Computed properties of BaCaCuO3 (C2/m)

The starting structure is a calculated one from the Alexandria database (agm005023442).

The geometry is from r2SCAN (our DFT code, 500 eV cutoff) under symmetry constraints. Values from PBEsol (our DFT code) and the machine-learned potential SevenNet-l3i5 follow a separate relaxation.

Computing times, on virtual CPUs of a shared AMD EPYC server
Method | k-points | One run
r2SCAN (our DFT code) | 9×9×5 | 3 min on 1 CPU
r2SCAN (VASP) | 9×9×5 | not given
PBEsol (our DFT code) | 9×9×5 | 1.9 min on 2 CPUs
r2SCAN+D3(BJ)-ATM (our DFT code) | 9×9×5 | 90 s on 1 CPU
HSE06 (our DFT code) | 9×9×5 | 69 s on 12 CPUs
SevenNet-l3i5 | n/a | under 1 s on 1 CPU
PBEsol+DMFT (w2dynamics) | 10×10×6 | not given
One run is the wall time to compute the 12-atom cell from scratch, at fixed geometry with those k-points, plus any analysis of its bands, orbitals and charges, which differs between methods. DMFT's k-points and times are for primitive cells, which can have fewer atoms, and one run covers its bands and all the iterations of its loop.

The density of states is a broadened average over interpolated bands, and can be 20% or more from the value at the Fermi level itself.

The crystal is monoclinic, C2/m (No. 12), with a = 12.958 Å, b = 3.923 Å, c = 7.145 Å, β = 105.5°. Its sites are O 4i (0.0009, 0, 0.285), 4i (0.3420, 0, 0.648), 4i (0.3485, 0, 0.203); Ca 4i (0.1479, 0, 0.568); Cu 4i (0.5021, 0, 0.286); Ba 4i (0.1446, 0, 0.077).

Property | r2SCAN | PBEsol | SevenNet-l3i5
Formation energy (eV/atom) | −2.264 | −2.128 | −2.036
Volume per atom (Å³) | 14.58 | 14.27 | 15.11
Bulk modulus (GPa) | n/a | 104 | 90
Density of states within 0.4 eV of E_F (states/eV per atom) | 0.12 | 0.13 | n/a
Shear modulus (GPa) | n/a | 52 | 45
Debye temperature from elasticity (K) | n/a | 416 | 393
Highest phonon at Γ (cm⁻¹) | n/a | 525 | 489

It has no band gap in r2SCAN, and the states at the Fermi level are mainly O p and Cu d. It has none in HSE06 either. Dynamical mean-field theory (PBEsol+DMFT in w2dynamics; U = 9.4 eV and J = 0.98 eV on Cu d; a static U of 8 eV on O p) describes the paramagnet at 600 K. Such results depend on U and J, and some true Mott insulators stay metals. The paramagnet is a Fermi liquid. It has a mass enhancement of 1.5 and no large unscreened d moment.

At 0 K, PBEsol finds no imaginary vibration at the zone centre.